Relaxed structures: Sr3FeWO7

Shear strain was applied to Sr3FeWO7 between [001] and [110]. The strain is the decrease of the right angle between them, in hundredths of a radian. Indices refer to the conventional cell of the ordered crystal (I4mm). Only the atoms relaxed in the strained cells.

Sr3FeWO7 (I4mm), +1.8% shear strain between [001] and [110], spin-polarized, relaxed in PBE (Quantum ESPRESSO):
{"group": "Cm", "cell": {"a": 5.546, "b": 5.546, "c": 11.068, "beta": 103.48}, "sites": [["Fe", "2a", 0.1071, 0, 0.2112], ["O", "2a", 0.1993, 0, 0.4015], ["O", "2a", 0.3099, 0.5, 0.614], ["O", "2a", 0.4833, 0.5, 0.975], ["O", "4b", 0.1447, 0.2506, 0.7943], ["O", "4b", 0.348, 0.2501, 0.1932], ["Sr", "2a", 0.025, 0.5, 0.0395], ["Sr", "2a", 0.1824, 0.5, 0.3644], ["Sr", "2a", 0.3096, 0, 0.6183], ["W", "2a", 0.3981, 0.5, 0.801]]}

Sr3FeWO7 (I4mm), +3.6% shear strain between [001] and [110], spin-polarized, relaxed in PBE (Quantum ESPRESSO):
{"group": "Cm", "cell": {"a": 5.546, "b": 5.546, "c": 11.02, "beta": 102.5}, "sites": [["Fe", "2a", 0.1087, 0, 0.2118], ["O", "2a", 0.198, 0, 0.4017], ["O", "2a", 0.3128, 0.5, 0.6137], ["O", "2a", 0.4793, 0.5, 0.9745], ["O", "4b", 0.142, 0.2513, 0.7939], ["O", "4b", 0.3495, 0.2502, 0.1935], ["Sr", "2a", 0.0302, 0.5, 0.04], ["Sr", "2a", 0.1826, 0.5, 0.3647], ["Sr", "2a", 0.3101, 0, 0.6184], ["W", "2a", 0.3955, 0.5, 0.8006]]}

Sr3FeWO7 (I4mm), +5.4% shear strain between [001] and [110], spin-polarized, relaxed in PBE (Quantum ESPRESSO):
{"group": "Cm", "cell": {"a": 5.548, "b": 5.546, "c": 10.974, "beta": 101.53}, "sites": [["Fe", "2a", 0.1104, 0, 0.2127], ["O", "2a", 0.1967, 0, 0.402], ["O", "2a", 0.3157, 0.5, 0.6132], ["O", "2a", 0.4754, 0.5, 0.9737], ["O", "4b", 0.1394, 0.252, 0.7932], ["O", "4b", 0.3508, 0.2504, 0.1939], ["Sr", "2a", 0.0347, 0.5, 0.0406], ["Sr", "2a", 0.1829, 0.5, 0.3651], ["Sr", "2a", 0.3108, 0, 0.6185], ["W", "2a", 0.393, 0.5, 0.8]]}
